Relaxed structures: ScTaMnCo

Films of ScTaMnCo with (110) faces were cut to different thicknesses. Each has the bulk's composition, and bare surfaces. The in-plane lattice was held at the bulk's, and all atoms relaxed.

ScTaMnCo (P4mm), relaxed in PBEsol:
{"group": "P4mm", "cell": {"a": 3.05, "c": 6.131}, "sites": [["Co", "1a", 0, 0, 0.0147], ["Mn", "1a", 0, 0, 0.479], ["Sc", "1b", 0.5, 0.5, 0.7493], ["Ta", "1b", 0.5, 0.5, 0.257]]}

ScTaMnCo (P4mm), relaxed in r2SCAN:
{"group": "P4mm", "cell": {"a": 3.071, "c": 6.194}, "sites": [["Co", "1a", 0, 0, 0.0154], ["Mn", "1a", 0, 0, 0.4771], ["Sc", "1b", 0.5, 0.5, 0.7493], ["Ta", "1b", 0.5, 0.5, 0.2582]]}

The (110) surface of ScTaMnCo (P4mm), 4.3 Å film, relaxed in PBEsol (doubtful):
8
Lattice="6.1309 0 0 0 4.3137 0 0 0 15.1569" pbc="T T F"
Sc 1.444 0 6.286
Ta 4.688 0 6.397
Co 5.987 2.157 6.789
Mn 3.209 2.157 7.037
Mn 3.209 0 8.12
Co 5.987 0 8.368
Ta 4.688 2.157 8.76
Sc 1.444 2.157 8.871

The (110) surface of ScTaMnCo (P4mm), 4.3 Å film, relaxed in r2SCAN (doubtful):
8
Lattice="6.1948 0 0 0 4.3427 0 0 0 15.1569" pbc="T T F"
Sc 1.437 0 6.281
Ta 4.737 0 6.397
Co 6.047 2.171 6.784
Mn 3.266 2.171 7.034
Mn 3.266 0 8.122
Co 6.047 0 8.372
Ta 4.737 2.171 8.76
Sc 1.437 2.171 8.876

The (110) surface of ScTaMnCo (P4mm), 6.5 Å film, relaxed in PBEsol (doubtful):
12
Lattice="6.1309 0 0 0 4.3137 0 0 0 17.3137" pbc="T T F"
Sc 1.528 0 6.281
Ta 4.57 0 6.607
Mn 3.223 2.157 6.609
Co 5.999 2.157 6.665
Mn 3.153 0 8.657
Co 6.07 0 8.657
Sc 1.538 2.157 8.657
Ta 4.578 2.157 8.657
Co 5.999 2.157 10.649
Ta 4.57 0 10.707
Mn 3.223 2.157 10.705
Sc 1.528 0 11.033

The (110) surface of ScTaMnCo (P4mm), 6.5 Å film, relaxed in r2SCAN (doubtful):
12
Lattice="6.1948 0 0 0 4.3427 0 0 0 17.3137" pbc="T T F"
Sc 1.547 0 6.284
Ta 4.632 0 6.602
Mn 3.268 2.171 6.58
Co 6.047 2.171 6.663
Mn 3.195 0 8.657
Co 6.117 0 8.657
Sc 1.554 2.171 8.657
Ta 4.609 2.171 8.657
Ta 4.632 0 10.712
Mn 3.268 2.171 10.734
Co 6.047 2.171 10.651
Sc 1.547 0 11.03

The (110) surface of ScTaMnCo (P4mm), 8.6 Å film, relaxed in PBEsol (doubtful):
16
Lattice="6.1309 0 0 0 4.3137 0 0 0 19.4706" pbc="T T F"
Sc 1.54 0 6.291
Ta 4.583 0 6.607
Mn 3.239 2.157 6.639
Co 5.989 2.157 6.69
Mn 3.155 0 8.62
Co 6.055 0 8.625
Sc 1.525 2.157 8.617
Ta 4.568 2.157 8.674
Ta 4.568 0 10.797
Co 6.055 2.157 10.846
Sc 1.525 0 10.853
Mn 3.155 2.157 10.85
Mn 3.239 0 12.831
Co 5.989 0 12.78
Ta 4.583 2.157 12.864
Sc 1.54 2.157 13.179

The (110) surface of ScTaMnCo (P4mm), 8.6 Å film, relaxed in r2SCAN (doubtful):
16
Lattice="6.1948 0 0 0 4.3427 0 0 0 19.4706" pbc="T T F"
Sc 1.556 0 6.276
Ta 4.639 0 6.595
Mn 3.288 2.171 6.598
Co 6.041 2.171 6.685
Mn 3.198 0 8.618
Co 6.106 0 8.628
Sc 1.543 2.171 8.609
Ta 4.603 2.171 8.666
Ta 4.603 0 10.805
Co 6.106 2.171 10.843
Sc 1.543 0 10.861
Mn 3.198 2.171 10.853
Co 6.041 0 12.786
Mn 3.288 0 12.873
Ta 4.639 2.171 12.876
Sc 1.556 2.171 13.194

The (110) surface of ScTaMnCo (P4mm), 10.8 Å film, relaxed in PBEsol (doubtful):
20
Lattice="6.1309 0 0 0 4.3137 0 0 0 21.6275" pbc="T T F"
Sc 1.542 0 6.278
Ta 4.58 0 6.604
Mn 3.248 2.157 6.624
Co 5.985 2.157 6.692
Mn 3.171 0 8.632
Co 6.05 0 8.645
Sc 1.538 2.157 8.602
Ta 4.575 2.157 8.688
Sc 1.51 0 10.814
Ta 4.539 0 10.814
Mn 3.164 2.157 10.814
Co 6.046 2.157 10.814
Ta 4.575 2.157 12.94
Mn 3.171 0 12.995
Co 6.05 0 12.982
Sc 1.538 2.157 13.025
Co 5.985 2.157 14.936
Ta 4.58 0 15.023
Mn 3.248 2.157 15.003
Sc 1.542 0 15.35

The (110) surface of ScTaMnCo (P4mm), 10.8 Å film, relaxed in r2SCAN (doubtful):
20
Lattice="6.1948 0 0 0 4.3427 0 0 0 21.6275" pbc="T T F"
Sc 1.561 0 6.254
Ta 4.643 0 6.585
Mn 3.299 2.171 6.578
Co 6.039 2.171 6.678
Mn 3.212 0 8.621
Co 6.1 0 8.641
Sc 1.553 2.171 8.589
Ta 4.608 2.171 8.671
Sc 1.527 0 10.814
Ta 4.577 0 10.814
Mn 3.203 2.171 10.814
Co 6.097 2.171 10.814
Mn 3.212 0 13.006
Co 6.1 0 12.987
Sc 1.553 2.171 13.039
Ta 4.608 2.171 12.957
Co 6.039 2.171 14.949
Ta 4.643 0 15.043
Mn 3.299 2.171 15.05
Sc 1.561 0 15.373
